Relaxed structures: Bi4SSe3Te2

In a sheet of Bi4SSe3Te2, every Bi atom was replaced by Sc, In or Sb. Each began in the structure of Bi4SSe3Te2, and the atoms and the in-plane lattice relaxed within its symmetry.

A sheet of Bi4SSe3Te2, relaxed in PBE (VASP):
10
Lattice="4.2365 0 0 0 7.3382 0 0 0 20.1605" pbc="T T F"
Te 2.118 6.101 6.445
Se 0 2.455 6.648
Bi 2.118 1.275 8.209
Bi 0 4.833 8.241
Se 0 0 10.08
S 2.118 3.669 10.08
Bi 0 2.505 11.92
Bi 2.118 6.064 11.951
Se 0 4.884 13.512
Te 2.118 1.238 13.715

A sheet of Sc4SSe3Te2, relaxed in PBE (VASP):
10
Lattice="3.9157 0 0 0 6.7779 0 0 0 19.5599" pbc="T T F"
Te 1.958 5.646 6.444
Se 0 2.265 6.709
Sc 1.958 1.194 8.063
Sc 0 4.461 8.116
Se 0 0 9.78
S 1.958 3.389 9.78
Sc 0 2.317 11.444
Sc 1.958 5.584 11.497
Se 0 4.513 12.85
Te 1.958 1.132 13.116

A sheet of In4SSe3Te2, unstable to distortion according to a learned potential, relaxed in PBE (VASP):
10
Lattice="4.0123 0 0 0 7.1108 0 0 0 19.6934" pbc="T T F"
Te 2.006 5.876 6.429
Se 0 2.39 6.693
In 2.006 1.18 7.98
In 0 4.652 8.114
Se 0 0 9.847
S 2.006 3.555 9.847
In 0 2.458 11.58
In 2.006 5.931 11.713
Se 0 4.721 13
Te 2.006 1.234 13.265

A sheet of Sb4SSe3Te2, relaxed in PBE (VASP):
10
Lattice="4.124 0 0 0 7.1437 0 0 0 19.5963" pbc="T T F"
Te 2.062 5.937 6.253
Se 0 2.391 6.45
Sb 2.062 1.244 8.001
Sb 0 4.698 8.019
Se 0 0 9.798
S 2.062 3.572 9.798
Sb 0 2.445 11.577
Sb 2.062 5.9 11.596
Se 0 4.753 13.146
Te 2.062 1.206 13.343
